Computed properties of TiMoCoNi (F-43m)

This crystal was built from TiMoCoAl (F-43m; itself made from Ti2MoAl by substitution) by replacing Al by Ni.

Method
The geometry is from PBE (VASP, 450 eV cutoff) under symmetry constraints. Values from the machine-learned potential PET-OMat-S follow a separate relaxation.

Computing times, on virtual CPUs of a shared server
Method | k-points | One run
PBE (VASP) | 11×11×11 | not given
r2SCAN (GPAW) | 11×11×11 | 3.3 min on 2 CPUs
PET-OMat-S | n/a | under 1 s on 1 CPU
One run is the wall time to compute the 4-atom cell from scratch, at fixed geometry with those k-points, plus any analysis of its bands, orbitals and charges, which differs between methods.

The properties listed below are for a state with no moment on Co or Ni. The plasma energy is the unscreened one, from the bands' slopes on the Fermi surface, which was sampled on a fine grid of its own, and not on the k-mesh. It is not the plasmon's energy, which is shifted by transitions between bands. Among metals that have been measured, Drude fits to optical data mostly come within 10% of such values for simple and noble metals. They are up to about 40% lower for transition metals and their compounds, and lower still for strongly correlated ones. The product ρλ of resistivity and mean free path follows from the Fermi surface alone, which was sampled on a fine grid of its own, and not on the k-mesh. It assumes one mean free path λ for all electrons, and gives neither ρ nor λ by itself. The smaller it is, the less resistivity a thin film's or wire's surfaces add. As a guide to real films it is rough: among metals that have been measured, fits to resistivity against thickness match it for some, and are larger for most, at times tenfold.

Structure
The crystal is cubic (F-43m). Its primitive cell in extended XYZ format, in Å:
4
Lattice="0 2.9632 2.9632 2.9632 0 2.9632 2.9632 2.9632 0" pbc="T T T"
Ni 2.963 2.963 2.963
Ti 1.482 1.482 1.482
Co 4.445 4.445 4.445
Mo 0 0 0

Stability
At 0 K, PBE finds no imaginary vibration at the zone centre.

Properties
Property | Method and value
Formation energy (eV/atom) | PBE gives −0.050, PET-OMat-S gives −0.055
Volume per atom (Å³) | PBE gives 13.01, PET-OMat-S gives 12.96
Drude plasma energy (mean over directions), in eV | PBE gives 3.87
Resistivity times mean free path, ρλ (mean over directions), in 10⁻¹⁶ Ω m² | PBE gives 8.78

It has no band gap in PBE, and the states at the Fermi level are mainly Co d, Ti d and Mo d. The force field EAM disagrees on the volume per atom, giving 14.13 Å³.